Crystal record: Pb2ZrRuO6 (I4/m)

This crystal was built from Sr2ZrRuO6 (I4/m; itself made from SrRuO3 by substitution) by replacing Sr by Pb.

PBEsol: plane-wave DFT (VASP), gave the structure
MACE-MPA-0: machine-learned potential, relaxed for itself

Computing times, on virtual CPUs of a shared server
Method | k-points | One run
PBEsol (VASP) | 7×7×7 | 3.5 min on 4 CPUs
revTPSS (VASP) | 7×7×7 | 5.7 min on 6 CPUs
MACE-MPA-0 | n/a | under 1 s on 1 CPU
One run is the wall time to compute the 10-atom cell from scratch, at fixed geometry with those k-points, plus any analysis of its bands, orbitals and charges, which differs between methods.

The density of states is a broadened average over interpolated bands, and can be 20% or more from the value at the Fermi level itself. PBEsol often misses the gap of magnetic compounds like this one. The spins were started parallel, and another order may lie lower.

Method | Formation energy (eV/atom) | Spin moment per atom (μB) | Volume per atom (Å³) | Density of states within 0.4 eV of E_F (states/eV per atom)
PBEsol | −1.819 | 0.20 | 13.00 | 0.32
MACE-MPA-0 | −1.855 | n/a | 13.66 | n/a

It has no band gap in PBEsol, and the states at the Fermi level are mainly Ru d.

At 0 K, MACE-MPA-0 finds it unstable, with imaginary vibration at the zone centre (down to 53i cm⁻¹).

The crystal is tetragonal (I4/m). Its primitive cell in JSON:
{"lattice_angstrom": [[-2.8314, 2.8314, 4.054], [2.8314, -2.8314, 4.054], [2.8314, 2.8314, -4.054]], "species": ["O", "O", "O", "O", "O", "O", "Pb", "Pb", "Zr", "Ru"], "fractional": [[0.2957, 0.7819, 0.0776], [0.7819, 0.7043, 0.4862], [0.2181, 0.2957, 0.5138], [0.7043, 0.2181, 0.9224], [0.2565, 0.2565, 0.0], [0.7435, 0.7435, 0.0], [0.75, 0.25, 0.5], [0.25, 0.75, 0.5], [0.0, 0.0, 0.0], [0.5, 0.5, 0.0]]}